Relaxed structures from a DFT study of interstitial Pd in GeSi (F-43m)

They can include metastable forms and reference structures, such as a clean host or a free molecule. Learned potentials proposed many of the starting structures, and made any amorphous part.

A periodic cell (Ge27PdSi27, charge +2), relaxed in r2SCAN:
55
Lattice="-8.3202 0 8.3202 0 8.3202 8.3202 -8.3202 8.3202 0" pbc="T T T"
Ge -2.769 2.78 0.04
Ge -5.541 5.533 0.041
Ge -5.536 2.772 2.807
Ge -0.038 2.801 2.832
Ge -8.304 5.532 2.807
Ge -2.769 5.55 2.809
Ge -11.09 8.332 2.805
Ge -5.523 8.27 2.824
Si -4.156 4.155 4.188
Si -6.937 6.905 4.2
Si -9.722 9.699 4.198
Ge -8.306 2.78 5.575
Ge -5.534 5.548 5.577
Ge -0.03 5.665 5.644
Ge -13.857 8.334 5.574
Ge -8.339 8.302 5.558
Ge -2.726 8.347 5.621
Ge -11.089 11.111 5.576
Ge -5.584 11.109 5.652
Si -9.72 6.908 6.944
Si -12.466 9.7 6.945
Si -6.932 4.162 6.954
Si -4.168 6.95 6.95
Si -6.961 9.65 6.962
Si -9.697 12.471 6.968
Ge -5.51 2.804 8.308
Ge -8.333 5.543 8.333
Ge -2.699 5.667 8.316
Ge -11.106 8.302 8.325
Ge -8.316 11.099 8.348
Ge -5.544 8.333 8.356
Ge -16.576 8.392 8.406
Si -12.387 12.517 9.621
Si -9.712 4.162 9.733
Si -12.469 6.907 9.728
Si -6.956 6.924 9.707
Si -9.699 9.649 9.702
Si -4.155 9.702 9.74
Si -6.926 12.458 9.74
Si -15.176 9.764 9.808
Si -9.647 15.287 9.769
Ge -5.555 5.64 11.118
Ge -8.309 8.333 11.122
Ge -11.011 11.107 11.081
Pd -13.576 11.429 11.401
Si -9.715 6.95 12.495
Si -12.449 9.632 12.534
Si -6.924 9.703 12.509
Si -9.694 12.469 12.515
Si -12.466 15.249 12.517
Si -15.362 12.52 12.587
Ge -11.103 13.848 13.884
Si -9.665 9.719 15.32
Si -12.473 12.469 15.294
Si -15.215 15.287 15.333

A periodic cell (Ge27PdSi27, charge +4), relaxed in r2SCAN:
55
Lattice="-8.3202 0 8.3202 0 8.3202 8.3202 -8.3202 8.3202 0" pbc="T T T"
Ge -2.762 2.809 0.057
Ge -8.308 5.654 2.681
Ge -2.775 0.05 2.782
Ge -5.541 2.819 2.79
Ge -0.023 2.795 2.773
Si -4.153 4.18 4.164
Si -6.914 6.954 4.183
Si -9.713 9.729 4.165
Ge -2.779 2.801 5.541
Ge -5.533 5.573 5.542
Ge -0.03 5.564 5.545
Ge -8.317 8.364 5.528
Ge -5.685 11.102 5.521
Ge -5.559 0.051 5.554
Ge -8.264 2.809 5.586
Ge -11.096 5.726 5.555
Ge -2.783 8.288 5.564
Si -6.906 4.202 6.944
Si -12.475 9.73 6.92
Si -9.724 12.487 6.924
Si -4.177 6.93 6.954
Si -9.626 6.96 7.002
Si -6.934 9.677 7.015
Ge -5.55 2.795 8.3
Ge -2.777 5.562 8.307
Ge -11.108 8.361 8.303
Ge -8.332 11.145 8.313
Ge -8.28 5.562 8.366
Ge -5.515 8.334 8.365
Si -9.699 4.195 9.726
Si -12.447 6.929 9.686
Si -6.918 6.958 9.742
Si -9.658 9.679 9.717
Si -4.162 9.739 9.732
Si -15.306 9.752 9.654
Si -12.534 12.531 9.667
Si -6.921 12.475 9.704
Si -9.753 15.306 9.666
Ge -11.118 11.133 10.923
Ge -13.932 8.337 10.969
Ge -11.101 5.571 11.102
Ge -8.306 8.338 11.143
Ge -13.866 13.89 11.121
Si -9.715 6.934 12.477
Si -12.554 9.572 12.518
Si -6.92 9.742 12.476
Si -15.302 12.513 12.453
Si -9.547 12.567 12.515
Si -12.509 15.312 12.459
Pd -11.564 11.616 13.302
Si -9.765 9.77 15.204
Si -15.298 15.294 15.209
Si -12.485 12.496 15.355
Ge -8.37 8.379 16.594
Ge -13.937 13.95 16.623

A periodic cell (Ge27PdSi27), relaxed in r2SCAN:
55
Lattice="-8.3202 0 8.3202 0 8.3202 8.3202 -8.3202 8.3202 0" pbc="T T T"
Ge -2.708 2.701 0.031
Ge -5.511 5.506 0.044
Ge -2.712 0.003 2.714
Ge -0.022 2.705 2.718
Ge -8.316 5.535 2.783
Ge -2.767 5.535 2.769
Ge -5.537 8.31 2.781
Si -4.154 4.155 4.156
Si -6.928 6.931 4.163
Si -9.702 9.693 4.161
Ge -5.508 0.029 5.509
Ge -5.541 5.536 5.544
Ge -0.041 5.51 5.516
Ge -2.777 8.312 5.541
Ge -11.09 11.081 5.539
Ge -11.036 5.547 5.576
Ge -8.309 8.315 5.551
Ge -5.551 11.044 5.56
Si -6.93 4.16 6.933
Si -4.162 6.933 6.932
Si -12.474 9.717 6.936
Si -9.722 12.473 6.936
Si -9.694 6.959 6.953
Si -6.95 9.712 6.951
Ge -8.315 5.547 8.316
Ge -2.781 5.537 8.319
Ge -11.095 8.328 8.328
Ge -5.551 8.317 8.312
Ge -13.861 11.091 8.32
Ge -8.331 11.097 8.33
Si -9.694 4.16 9.702
Si -12.468 6.941 9.717
Si -6.952 6.958 9.697
Si -15.236 9.672 9.676
Si -9.719 9.723 9.719
Si -4.158 9.692 9.704
Si -12.485 12.483 9.71
Si -6.935 12.47 9.722
Si -9.663 15.231 9.666
Ge -5.572 5.549 11.041
Ge -8.328 8.328 11.095
Ge -11.106 11.101 11.107
Ge -5.537 11.08 11.091
Si -15.332 12.425 12.419
Si -12.42 15.322 12.418
Si -9.715 6.942 12.471
Si -12.481 9.705 12.485
Si -6.935 9.716 12.475
Si -9.706 12.481 12.486
Pd -13.638 13.63 13.657
Ge -8.317 11.09 13.863
Si -9.67 9.67 15.24
Si -15.195 15.202 15.2
Si -12.409 12.419 15.341
Ge -16.581 16.585 16.587

A periodic cell (Ge27PdSi27, charge +1, atomic moments summing to 0.6 μB), relaxed in r2SCAN:
55
Lattice="-8.3202 0 8.3202 0 8.3202 8.3202 -8.3202 8.3202 0" pbc="T T T"
Ge -2.772 2.783 0.035
Ge -5.537 5.541 0.038
Ge -5.54 2.778 2.804
Ge -0.032 2.802 2.828
Ge -8.308 5.542 2.806
Ge -2.765 5.55 2.81
Ge -11.094 8.333 2.804
Ge -5.518 8.281 2.829
Si -4.155 4.161 4.189
Si -6.935 6.918 4.2
Si -9.717 9.706 4.196
Ge -8.31 2.785 5.571
Ge -5.534 5.551 5.578
Ge -13.858 8.334 5.571
Ge -8.335 8.308 5.563
Ge -2.709 8.307 5.634
Ge -11.085 11.109 5.578
Ge -5.555 11.081 5.639
Ge -8.329 13.946 5.637
Si -9.72 6.921 6.947
Si -12.467 9.709 6.949
Si -6.934 4.17 6.953
Si -4.16 6.941 6.968
Si -6.957 9.673 6.964
Si -9.692 12.478 6.969
Ge -5.513 2.808 8.313
Ge -8.33 5.547 8.335
Ge -2.702 5.628 8.33
Ge -11.102 8.309 8.333
Ge -5.547 8.329 8.352
Ge -16.586 8.378 8.394
Ge -8.315 11.093 8.353
Si -9.711 4.168 9.73
Si -12.466 6.919 9.732
Si -6.955 6.938 9.712
Si -9.705 9.676 9.713
Si -4.159 9.711 9.736
Si -12.414 12.546 9.655
Si -6.928 12.474 9.737
Si -15.19 9.759 9.791
Si -9.659 15.294 9.762
Ge -5.554 5.616 11.108
Ge -8.314 8.331 11.119
Ge -11.03 11.085 11.113
Pd -13.632 11.328 11.349
Si -9.695 6.939 12.503
Si -6.928 9.712 12.506
Si -9.7 12.482 12.51
Si -12.474 15.257 12.51
Si -12.423 9.628 12.566
Si -15.328 12.536 12.569
Ge -11.104 13.858 13.883
Si -9.669 9.726 15.315
Si -12.475 12.479 15.287
Si -15.22 15.291 15.323

A periodic cell (Ge27PdSi27, charge +3, atomic moments summing to 0.6 μB), relaxed in r2SCAN:
55
Lattice="-8.3202 0 8.3202 0 8.3202 8.3202 -8.3202 8.3202 0" pbc="T T T"
Ge -2.777 2.812 0.049
Ge -8.303 5.676 2.684
Ge -2.777 0.047 2.777
Ge -5.546 2.817 2.777
Ge -0.022 2.799 2.776
Si -4.159 4.179 4.161
Si -6.926 6.961 4.178
Si -9.715 9.729 4.167
Ge -2.782 2.8 5.542
Ge -5.544 5.571 5.537
Ge -0.024 5.562 5.546
Ge -11.074 5.711 5.545
Ge -2.786 8.296 5.544
Ge -8.329 8.353 5.537
Ge -5.55 0.05 5.551
Ge -8.274 2.816 5.551
Ge -5.682 11.112 5.562
Si -6.916 4.193 6.938
Si -4.173 6.931 6.937
Si -12.475 9.732 6.929
Si -9.716 12.484 6.926
Si -9.653 6.95 6.997
Si -6.937 9.658 6.998
Ge -5.55 2.799 8.305
Ge -2.779 5.561 8.299
Ge -13.938 5.669 8.322
Ge -11.103 8.359 8.315
Ge -8.326 11.13 8.316
Ge -8.288 5.556 8.358
Ge -5.516 8.32 8.358
Si -9.706 4.19 9.725
Si -6.909 6.936 9.739
Si -12.461 6.955 9.709
Si -9.654 9.666 9.713
Si -4.167 9.734 9.727
Si -15.303 9.752 9.662
Si -12.503 12.511 9.676
Si -6.933 12.487 9.699
Si -9.754 15.312 9.655
Ge -13.932 8.358 11.015
Ge -11.064 11.14 10.961
Ge -11.105 5.572 11.1
Ge -8.291 8.325 11.132
Ge -13.848 13.874 11.121
Si -9.576 12.532 12.442
Si -9.707 6.934 12.474
Si -12.516 9.613 12.474
Si -6.915 9.736 12.474
Si -15.289 12.507 12.464
Si -12.499 15.302 12.467
Pd -11.567 11.604 13.387
Si -9.772 9.782 15.188
Si -15.305 15.311 15.21
Si -12.531 12.507 15.376
Ge -8.377 8.399 16.588

A periodic cell (Ge27PdSi27, charge +2), relaxed in r2SCAN:
55
Lattice="-8.3202 0 8.3202 0 8.3202 8.3202 -8.3202 8.3202 0" pbc="T T T"
Ge -2.794 2.759 0.034
Pd -8.435 8.535 2.669
Ge -2.798 5.555 2.799
Ge -11.144 8.332 2.854
Si -7.008 6.945 4.145
Si -4.219 4.177 4.165
Si -9.794 9.768 4.283
Ge -5.601 5.596 5.546
Ge -2.85 2.878 5.622
Ge -0.019 5.555 5.573
Ge -13.884 8.32 5.582
Ge -8.376 8.34 5.621
Ge -2.794 8.322 5.571
Ge -5.568 11.079 5.586
Si -6.984 4.181 6.926
Si -4.202 6.938 6.946
Si -9.748 6.909 6.976
Si -12.502 9.694 6.963
Si -6.954 9.694 6.976
Si -9.709 12.493 6.987
Ge -8.291 0.014 8.304
Ge -5.517 2.89 8.287
Ge -2.807 5.587 8.333
Ge -8.348 5.556 8.353
Ge -11.123 8.321 8.353
Ge -5.571 8.322 8.36
Ge -8.354 11.079 8.357
Ge -5.563 13.832 8.36
Si -15.175 9.77 9.646
Si -9.744 4.149 9.724
Si -12.502 6.905 9.722
Si -6.957 6.92 9.739
Si -9.735 9.685 9.742
Si -4.171 9.682 9.741
Si -6.943 12.426 9.735
Si -9.721 15.187 9.745
Si -12.474 12.497 9.756
Ge -8.349 2.845 11.129
Ge -13.862 8.337 11.088
Ge -8.347 8.31 11.122
Ge -11.124 11.077 11.123
Ge -5.566 11.064 11.13
Ge -8.347 13.785 11.131
Ge -13.888 13.877 11.127
Si -9.731 6.92 12.509
Si -12.508 9.689 12.515
Si -6.957 9.673 12.511
Si -9.743 12.424 12.531
Si -15.258 12.465 12.526
Si -12.499 15.207 12.539
Ge -8.339 11.065 13.901
Ge -11.109 13.835 13.912
Si -9.734 9.683 15.29
Si -12.5 12.448 15.29
Si -15.25 15.203 15.285

A periodic cell (Ge27PdSi27, charge +2), relaxed in r2SCAN:
55
Lattice="-8.3202 0 8.3202 0 8.3202 8.3202 -8.3202 8.3202 0" pbc="T T T"
Ge -5.506 5.531 0.043
Ge -5.489 2.741 2.821
Ge -8.268 5.533 2.806
Si -9.625 9.715 4.095
Si -4.158 4.228 4.15
Si -6.917 6.97 4.154
Pd -11.96 9.155 4.676
Ge -8.349 2.807 5.547
Ge -11.094 5.569 5.54
Ge -5.553 5.594 5.544
Ge -8.302 8.356 5.533
Ge -2.736 2.947 5.562
Si -6.961 4.205 6.905
Si -9.728 6.984 6.903
Si -4.149 6.956 6.92
Si -6.921 9.728 6.917
Si -12.539 9.709 7.005
Si -9.646 12.484 6.988
Ge -8.313 0.025 8.319
Ge -11.085 2.807 8.285
Ge -5.579 2.873 8.319
Ge -8.342 5.606 8.286
Ge -2.782 5.558 8.3
Ge -5.549 8.344 8.293
Ge -11.097 8.357 8.328
Ge -8.277 11.092 8.354
Si -4.145 9.724 9.646
Si -9.724 4.207 9.667
Si -12.476 6.97 9.711
Si -6.952 6.971 9.68
Si -15.251 9.721 9.696
Si -9.713 9.729 9.71
Si -6.883 12.448 9.75
Si -12.478 12.509 9.711
Si -9.635 15.153 9.673
Ge -2.661 8.345 10.893
Ge -8.309 2.873 11.045
Ge -11.086 5.596 11.075
Ge -5.563 5.61 11.066
Ge -8.336 8.345 11.083
Ge -13.861 8.362 11.087
Ge -11.098 11.126 11.089
Si -9.707 6.953 12.48
Si -12.475 9.733 12.474
Si -6.984 9.726 12.486
Si -15.241 12.508 12.472
Si -9.714 12.494 12.475
Si -12.483 15.212 12.477
Ge -8.329 5.555 13.848
Ge -11.094 8.346 13.853
Ge -13.864 11.124 13.85
Ge -5.739 8.342 13.972
Si -9.707 9.709 15.245
Si -12.478 12.49 15.238
Si -15.282 15.151 15.321

A periodic cell (Ge27PdSi27), relaxed in r2SCAN:
55
Lattice="-8.3202 0 8.3202 0 8.3202 8.3202 -8.3202 8.3202 0" pbc="T T T"
Ge -2.764 0.018 2.763
Ge -8.309 5.566 2.761
Si -4.173 4.186 4.131
Si -6.933 6.964 4.148
Si -9.715 9.732 4.16
Ge -5.546 5.596 5.546
Ge -8.322 8.339 5.534
Pd -5.598 2.658 5.601
Ge -11.083 11.103 5.566
Si -9.695 6.94 6.913
Si -4.144 6.963 6.928
Si -6.93 9.725 6.921
Si -9.7 12.511 6.931
Si -6.947 4.222 6.961
Si -12.42 9.676 7.002
Ge -8.304 0.016 8.312
Ge -8.338 5.564 8.331
Ge -2.761 5.575 8.314
Ge -5.543 8.331 8.306
Ge -8.319 11.108 8.304
Ge -11.05 8.282 8.353
Ge -13.848 11.102 8.366
Si -9.711 4.162 9.705
Si -12.486 6.935 9.708
Si -6.919 6.938 9.689
Si -15.255 9.724 9.712
Si -9.7 9.73 9.7
Si -4.143 9.716 9.68
Si -12.456 12.516 9.706
Si -6.939 12.507 9.684
Si -9.692 15.283 9.699
Ge -8.358 8.277 11.049
Ge -5.565 11.078 11.03
Ge -8.321 2.784 11.096
Ge -11.098 5.548 11.084
Ge -5.536 5.558 11.09
Ge -13.861 8.335 11.086
Ge -11.086 11.112 11.087
Si -6.974 9.666 12.396
Si -9.719 6.932 12.48
Si -12.471 9.726 12.471
Si -15.246 12.496 12.472
Si -9.698 12.509 12.46
Si -12.464 15.27 12.462
Ge -8.333 11.1 13.832
Ge -11.089 13.876 13.848
Ge -8.309 5.558 13.86
Ge -11.081 8.338 13.861
Ge -13.859 11.105 13.857
Ge -13.852 16.618 13.86
Si -9.684 9.722 15.241
Si -12.47 12.496 15.241
Si -15.249 15.27 15.246
Ge -11.08 11.099 16.618
Ge -13.863 13.876 16.622

A periodic cell (Ge64PdSi64, charge +1, atomic moments summing to 0.6 μB), relaxed in r2SCAN:
129
Lattice="-11.0936 0 11.0936 0 11.0936 11.0936 -11.0936 11.0936 0" pbc="T T T"
Ge 0 0.011 0.011
Ge -2.765 2.775 0.009
Ge -5.546 5.551 0.008
Ge -8.318 8.315 0.003
Ge -2.76 0.013 2.775
Ge -5.549 2.774 2.775
Ge -2.777 5.546 2.77
Ge -5.548 8.321 2.776
Ge -8.323 11.087 2.769
Si -4.159 4.156 4.159
Si -6.936 6.928 4.158
Si -9.709 9.701 4.159
Si -12.468 12.487 4.161
Ge -5.546 0.008 5.55
Ge -2.776 2.768 5.545
Ge -5.549 5.543 5.544
Ge -13.863 8.318 5.549
Ge -8.324 8.316 5.545
Ge -11.099 11.086 5.545
Ge -0.041 5.561 5.564
Ge -2.777 8.322 5.551
Ge -5.544 11.087 5.551
Ge -8.304 13.815 5.562
Si -6.935 4.156 6.933
Si -9.709 6.928 6.932
Si -4.164 6.927 6.931
Si -12.482 9.7 6.933
Si -6.936 9.698 6.932
Si -15.256 12.481 6.933
Si -9.717 12.455 6.94
Si -12.499 15.242 6.936
Ge -8.316 0.007 8.321
Ge -11.094 2.775 8.319
Ge -5.545 2.778 8.322
Ge -8.325 5.543 8.319
Ge -13.861 5.551 8.321
Ge -2.776 5.55 8.322
Ge -11.09 8.321 8.32
Ge -5.548 8.318 8.319
Ge -13.875 11.087 8.314
Ge -8.316 11.088 8.322
Ge -2.775 11.097 8.324
Ge -11.109 13.852 8.309
Ge -0.033 8.377 8.369
Ge -5.501 13.841 8.365
Ge -8.338 16.626 8.386
Si -9.71 4.156 9.709
Si -12.478 6.932 9.706
Si -6.936 6.928 9.702
Si -15.26 9.698 9.702
Si -9.705 9.704 9.708
Si -4.162 9.703 9.706
Si -18.027 12.481 9.704
Si -12.49 12.468 9.704
Si -6.936 12.472 9.716
Si -9.731 15.216 9.714
Si -15.252 15.255 9.708
Si -12.484 18.019 9.718
Ge -8.323 2.768 11.09
Ge -11.099 5.546 11.091
Ge -5.545 5.55 11.089
Ge -13.872 8.316 11.09
Ge -8.316 8.321 11.089
Ge -2.772 8.326 11.095
Ge -16.648 11.086 11.087
Ge -11.098 11.091 11.092
Ge -5.543 11.097 11.093
Ge -13.871 13.861 11.091
Ge -8.324 13.863 11.1
Ge -11.094 16.634 11.096
Si -12.472 4.156 12.489
Si -15.255 6.932 12.484
Si -9.715 6.936 12.463
Si -18.03 9.699 12.48
Si -12.487 9.701 12.475
Si -6.939 9.718 12.472
Si -20.802 12.486 12.491
Si -15.258 12.466 12.471
Si -9.713 12.475 12.479
Si -4.158 12.48 12.483
Si -18.023 15.241 12.46
Si -12.484 15.245 12.476
Si -6.935 15.25 12.48
Si -15.243 18.019 12.474
Si -9.708 18.02 12.479
Si -12.476 20.798 12.485
Ge -8.299 5.564 13.821
Ge -5.498 8.379 13.831
Ge -11.105 8.311 13.857
Ge -13.869 11.092 13.864
Ge -8.325 11.101 13.864
Ge -22.168 13.89 13.886
Ge -16.651 13.852 13.852
Ge -11.095 13.869 13.865
Ge -13.866 16.634 13.866
Ge -8.322 16.637 13.866
Ge -11.094 19.408 13.868
Si -12.498 6.935 15.247
Si -9.731 9.711 15.229
Si -18.02 12.454 15.244
Si -12.48 12.475 15.248
Si -15.246 15.217 15.23
Si -17.968 18.074 15.168
Si -15.252 9.703 15.254
Si -6.936 12.477 15.253
Si -9.708 15.25 15.253
Si -20.769 15.277 15.281
Si -12.483 18.019 15.253
Si -15.234 20.816 15.266
Ge -8.332 8.386 16.626
Ge -11.095 11.099 16.636
Ge -13.861 13.863 16.637
Ge -8.322 13.866 16.64
Ge -16.573 16.628 16.621
Ge -11.095 16.637 16.639
Pd -19.192 16.863 16.856
Si -12.488 9.717 18.024
Si -15.244 12.472 18.023
Si -9.707 12.477 18.026
Si -12.482 15.25 18.026
Si -15.249 18.024 18.031
Si -18.024 20.802 18.028
Si -17.982 15.17 18.072
Si -20.882 18.071 18.084
Ge -16.646 19.408 19.408
Si -12.478 12.48 20.802
Si -15.237 15.262 20.818
Si -18.022 18.023 20.805
Si -20.787 20.816 20.82

A periodic cell (Ge64PdSi64), relaxed in r2SCAN:
129
Lattice="-11.0936 0 11.0936 0 11.0936 11.0936 -11.0936 11.0936 0" pbc="T T T"
Ge -5.497 5.496 0.033
Ge -8.299 8.3 0.04
Ge -5.543 2.77 2.774
Ge -8.32 5.545 2.776
Ge -2.772 5.543 2.774
Ge -11.097 8.318 2.781
Ge -5.545 8.321 2.776
Ge -8.319 11.096 2.781
Si -4.161 4.16 4.161
Si -6.931 6.931 4.159
Si -9.706 9.706 4.164
Si -12.479 12.478 4.155
Ge -5.5 0.029 5.5
Ge -8.322 2.774 5.546
Ge -2.773 2.771 5.543
Ge -11.092 5.546 5.547
Ge -5.547 5.547 5.547
Ge -0.031 5.497 5.499
Ge -13.862 8.32 5.549
Ge -8.318 8.317 5.546
Ge -2.775 8.321 5.545
Ge -11.096 11.095 5.546
Ge -5.546 11.093 5.547
Ge -8.321 13.861 5.549
Si -6.931 4.158 6.931
Si -9.706 6.932 6.933
Si -4.158 6.932 6.931
Si -12.479 9.709 6.937
Si -6.933 9.705 6.932
Si -15.246 12.487 6.934
Si -9.71 12.478 6.937
Si -12.49 15.244 6.934
Ge -8.301 0.039 8.301
Ge -11.095 2.781 8.319
Ge -5.545 2.775 8.321
Ge -13.862 5.546 8.322
Ge -8.317 5.546 8.318
Ge -2.775 5.545 8.321
Ge -16.575 8.33 8.335
Ge -11.092 8.319 8.321
Ge -5.547 8.317 8.318
Ge -0.041 8.3 8.299
Ge -13.866 11.098 8.323
Ge -8.319 11.092 8.319
Ge -2.781 11.096 8.319
Ge -11.098 13.866 8.322
Ge -5.549 13.861 8.321
Ge -8.331 16.575 8.334
Si -9.707 4.165 9.707
Si -12.48 6.936 9.71
Si -6.933 6.933 9.706
Si -15.242 9.727 9.728
Si -9.707 9.707 9.707
Si -4.164 9.706 9.706
Si -18.022 12.492 9.716
Si -12.479 12.479 9.706
Si -6.936 12.478 9.71
Si -9.727 15.242 9.728
Si -15.253 15.253 9.705
Si -12.494 18.022 9.716
Ge -8.319 2.781 11.095
Ge -11.097 5.546 11.097
Ge -5.547 5.546 11.092
Ge -13.866 8.321 11.099
Ge -8.321 8.32 11.092
Ge -2.782 8.318 11.097
Ge -16.643 11.103 11.104
Ge -11.095 11.093 11.095
Ge -5.546 11.095 11.096
Ge -13.868 13.867 11.091
Ge -8.321 13.866 11.099
Ge -11.103 16.643 11.103
Si -12.479 4.153 12.481
Si -15.245 6.932 12.489
Si -9.71 6.936 12.48
Si -18.022 9.716 12.494
Si -12.48 9.705 12.48
Si -6.936 9.709 12.479
Si -20.792 12.467 12.466
Si -15.252 12.486 12.486
Si -9.706 12.479 12.479
Si -4.153 12.478 12.479
Si -6.933 15.244 12.491
Si -18.026 15.256 12.482
Si -12.485 15.251 12.485
Si -15.257 18.025 12.482
Si -9.716 18.022 12.493
Si -12.467 20.792 12.467
Ge -8.321 5.547 13.862
Ge -11.099 8.322 13.866
Ge -5.548 8.321 13.863
Ge -13.868 11.092 13.868
Ge -8.322 11.098 13.865
Ge -22.182 13.849 13.85
Ge -16.641 13.871 13.872
Ge -11.091 13.867 13.867
Ge -13.87 16.64 13.87
Ge -13.85 22.182 13.851
Si -12.488 6.933 15.246
Si -9.728 9.727 15.242
Si -6.934 12.487 15.246
Si -20.793 15.23 15.233
Si -18.025 18.023 15.245
Si -15.231 20.792 15.233
Si -15.254 9.705 15.254
Si -18.027 12.481 15.257
Si -12.486 12.486 15.252
Si -15.261 15.262 15.261
Si -9.705 15.253 15.254
Si -12.482 18.025 15.257
Ge -8.335 8.331 16.576
Ge -11.104 11.103 16.642
Ge -13.872 13.872 16.641
Ge -16.649 16.648 16.649
Si -12.494 9.716 18.022
Si -15.256 12.482 18.027
Si -9.717 12.492 18.022
Si -18.025 15.244 18.025
Si -12.482 15.255 18.027
Si -20.875 17.973 17.972
Si -15.245 18.023 18.026
Si -17.976 20.873 17.974
Pd -19.193 19.189 19.199
Si -12.464 12.465 20.792
Si -15.231 15.229 20.794
Si -20.773 20.772 20.772
Si -17.97 17.972 20.878
Ge -13.848 13.848 22.183
Ge -22.166 22.165 22.167

A periodic cell (Ge64PdSi64), relaxed in r2SCAN:
129
Lattice="-11.0936 0 11.0936 0 11.0936 11.0936 -11.0936 11.0936 0" pbc="T T T"
Ge -11.095 8.322 2.772
Ge -8.321 11.095 2.773
Si -6.948 6.954 4.149
Si -4.16 4.179 4.155
Si -9.711 9.715 4.159
Si -12.473 12.474 4.153
Ge -11.095 5.551 5.544
Ge -13.865 8.318 5.546
Ge -8.327 8.329 5.547
Ge -5.548 11.096 5.546
Ge -8.322 13.869 5.547
Pd -5.604 2.651 5.609
Ge -5.56 5.597 5.552
Ge -11.094 11.092 5.551
Ge -13.832 13.853 5.563
Si -9.709 6.938 6.93
Si -4.149 6.949 6.937
Si -12.471 9.696 6.934
Si -6.936 9.712 6.933
Si -9.71 12.485 6.935
Si -12.475 15.27 6.94
Si -6.962 4.209 6.967
Si -15.196 12.434 6.997
Ge -8.32 0.003 8.319
Ge -11.094 2.777 8.317
Ge -13.865 5.547 8.32
Ge -8.348 5.563 8.344
Ge -2.769 5.557 8.325
Ge -16.639 8.319 8.319
Ge -11.088 8.315 8.32
Ge -5.547 8.322 8.317
Ge -8.323 11.095 8.32
Ge -11.099 13.868 8.32
Ge -5.548 13.867 8.319
Ge -8.323 16.643 8.32
Ge -13.832 11.05 8.36
Ge -16.625 13.87 8.373
Si -9.718 4.159 9.718
Si -12.48 6.937 9.709
Si -6.931 6.935 9.704
Si -15.256 9.694 9.722
Si -9.708 9.709 9.707
Si -4.163 9.71 9.702
Si -18.033 12.48 9.714
Si -12.478 12.484 9.715
Si -6.936 12.483 9.706
Si -15.241 15.276 9.723
Si -9.711 15.256 9.701
Si -12.477 18.038 9.711
Ge -11.092 0.004 11.091
Ge -8.323 2.774 11.098
Ge -11.102 5.545 11.1
Ge -5.547 5.556 11.1
Ge -19.411 8.324 11.092
Ge -13.869 8.31 11.104
Ge -8.318 8.314 11.085
Ge -2.776 8.326 11.095
Ge -16.639 11.096 11.094
Ge -11.093 11.097 11.092
Ge -5.548 11.091 11.088
Ge -13.863 13.872 11.096
Ge -8.327 13.869 11.087
Ge -11.094 16.64 11.093
Si -12.485 4.158 12.481
Si -15.259 6.931 12.485
Si -9.708 6.937 12.476
Si -18.026 9.715 12.479
Si -12.48 9.709 12.476
Si -6.935 9.698 12.468
Si -20.803 12.485 12.483
Si -15.252 12.485 12.479
Si -9.711 12.483 12.473
Si -4.155 12.479 12.465
Si -18.027 15.258 12.48
Si -12.479 15.257 12.482
Si -6.945 15.27 12.46
Si -15.255 18.035 12.484
Si -9.709 18.035 12.475
Si -12.478 20.807 12.478
Ge -8.36 11.049 13.833
Ge -5.562 13.864 13.817
Ge -11.093 2.777 13.869
Ge -13.866 5.548 13.864
Ge -8.32 5.55 13.864
Ge -16.642 8.326 13.864
Ge -11.108 8.306 13.864
Ge -5.549 8.322 13.867
Ge -13.865 11.095 13.864
Ge -2.775 11.096 13.861
Ge -16.64 13.868 13.867
Ge -11.091 13.868 13.864
Ge -13.865 16.644 13.864
Ge -8.322 16.646 13.859
Si -6.983 12.437 15.181
Si -9.715 15.27 15.241
Si -15.242 20.795 15.243
Si -12.489 6.932 15.258
Si -15.254 9.713 15.251
Si -9.725 9.689 15.252
Si -18.029 12.485 15.253
Si -12.478 12.485 15.25
Si -20.8 15.261 15.253
Si -15.252 15.259 15.251
Si -18.028 18.03 15.254
Si -12.48 18.031 15.253
Ge -11.092 5.552 16.641
Ge -13.863 8.329 16.64
Ge -8.32 8.321 16.64
Ge -11.092 11.094 16.636
Ge -13.866 13.868 16.639
Ge -8.358 13.865 16.623
Ge -16.64 16.641 16.64
Ge -16.636 22.143 16.636
Si -12.477 9.715 18.024
Si -15.253 12.483 18.026
Si -9.71 12.479 18.028
Si -18.029 15.258 18.027
Si -12.48 15.259 18.023
Si -20.799 18.033 18.026
Si -15.252 18.029 18.026
Si -18.032 20.798 18.033
Ge -11.092 8.325 19.412
Ge -13.866 11.094 19.412
Si -12.478 12.485 20.794
Si -15.254 15.257 20.797
Si -18.027 18.033 20.796
Si -20.799 20.806 20.799
Ge -13.864 13.867 22.179
Ge -16.64 16.646 22.179

A periodic cell (Ge27PdSi27), relaxed in r2SCAN:
55
Lattice="-8.3202 0 8.3202 0 8.3202 8.3202 -8.3202 8.3202 0" pbc="T T T"
Ge -0.015 2.767 2.753
Ge -2.79 5.547 2.767
Ge -8.359 5.568 2.796
Ge -5.612 8.332 2.805
Si -4.262 4.235 4.105
Si -9.758 9.729 4.116
Si -7.008 6.971 4.199
Ge -2.887 2.844 5.398
Ge -2.784 8.3 5.534
Ge -8.323 13.84 5.526
Ge -5.607 5.573 5.555
Ge -8.386 8.348 5.588
Si -6.951 4.141 6.931
Si -4.16 6.916 6.927
Si -12.507 9.685 6.894
Si -6.898 9.72 6.948
Si -9.707 12.465 6.907
Si -9.762 6.886 6.957
Pd -9.998 9.961 7.184
Ge -8.334 5.521 8.317
Ge -5.546 8.287 8.315
Ge -0.022 8.307 8.307
Ge -13.867 11.064 8.294
Ge -2.796 11.08 8.313
Ge -11.094 13.832 8.296
Ge -5.572 13.862 8.304
Ge -11.193 8.172 8.391
Ge -8.192 11.143 8.392
Si -9.734 4.154 9.699
Si -6.941 6.913 9.697
Si -15.275 9.707 9.684
Si -9.702 9.686 9.698
Si -4.18 9.699 9.698
Si -12.485 12.458 9.682
Si -9.732 15.243 9.683
Si -12.578 6.897 9.771
Si -6.914 12.547 9.77
Ge -8.329 8.292 11.079
Ge -2.797 8.296 11.073
Ge -11.096 11.065 11.061
Ge -5.575 11.072 11.088
Ge -13.866 13.841 11.071
Si -9.711 6.921 12.475
Si -12.479 9.697 12.463
Si -6.958 9.687 12.47
Si -15.257 12.468 12.459
Si -9.729 12.459 12.465
Si -12.495 15.237 12.466
Ge -5.57 8.292 13.844
Ge -13.864 11.081 13.841
Ge -11.116 13.836 13.849
Ge -8.338 11.078 13.856
Si -9.728 9.701 15.243
Si -12.5 12.472 15.247
Si -15.28 15.246 15.237
